Computed properties of AgCu3S2 (R-3m)

AgCu3S2 was built from NaCu3Te2 (R-3m) by replacing Na by Ag, then replacing Te by S.

Structure relaxed by r2SCAN in the program VASP. Relaxed separately: PBEsol (GPAW) and the machine-learned potential PET-MAD-S 1.6.

Computing times, on virtual CPUs of a shared server
Method | k-points | One run
r2SCAN (VASP) | 10×10×10 | not given
PBEsol (GPAW) | 10×10×10 | 2.9 min on 6 CPUs
PET-MAD-S 1.6 | n/a | under 1 s on 1 CPU
One run is the wall time to compute the 6-atom cell from scratch, at fixed geometry with those k-points, plus any analysis of its bands, orbitals and charges, which differs between methods.

A machine-learned potential finds that this structure, once disturbed, distorts and gains at least 153 meV per atom. The density of states is a broadened average over interpolated bands, and can be 20% or more from the value at the Fermi level itself. The orbitals' densities at the program's own Fermi level add up to more than the r2SCAN density of states. Two such values in three are over 10% too low, and some by half. The formation energy's elemental references include the S8 molecule.

The crystal is trigonal (R-3m). Its primitive cell in POSCAR format:
AgCu3S2
1.0
-1.9253 3.3347 0
1.9253 3.3347 0
-1.9253 -1.1116 -7.415
Ag Cu S
1 3 2
Direct
0.5 0 0.5
0 0 0
0.3838 0.2324 0.8486
0.6162 0.7676 0.1514
0.7456 0.5087 0.763
0.2544 0.4913 0.237

At 0 K, PET-MAD-S 1.6 finds it unstable, with imaginary vibration at the zone centre (down to 36i cm⁻¹).

Formation energy (eV/atom): r2SCAN gives −0.036, PBEsol gives 0.023, PET-MAD-S 1.6 gives −0.058
Volume per atom (Å³): r2SCAN gives 15.87, PBEsol gives 15.35, PET-MAD-S 1.6 gives 15.96
Density of states at E_F (states/eV per atom): r2SCAN gives 0.05, PBEsol gives 0.08

It has no band gap in r2SCAN, and the states at the Fermi level are mainly Cu d and S p.